Relaxed structures: GaTe

In a sheet of GaTe, every Te atom was replaced by S or Se. Each began in the structure of GaTe, and the atoms and the in-plane lattice relaxed within its symmetry.

A sheet of GaSe, held on the lattice of GaTe, relaxed in PBE (GPAW):
4
Lattice="4.1227 0 0 -2.0613 3.5703 0 0 0 18.0141" pbc="T T F"
Se 2.061 1.19 6.727
Ga 0 2.38 7.76
Ga 0 2.38 10.254
Se 2.061 1.19 11.287
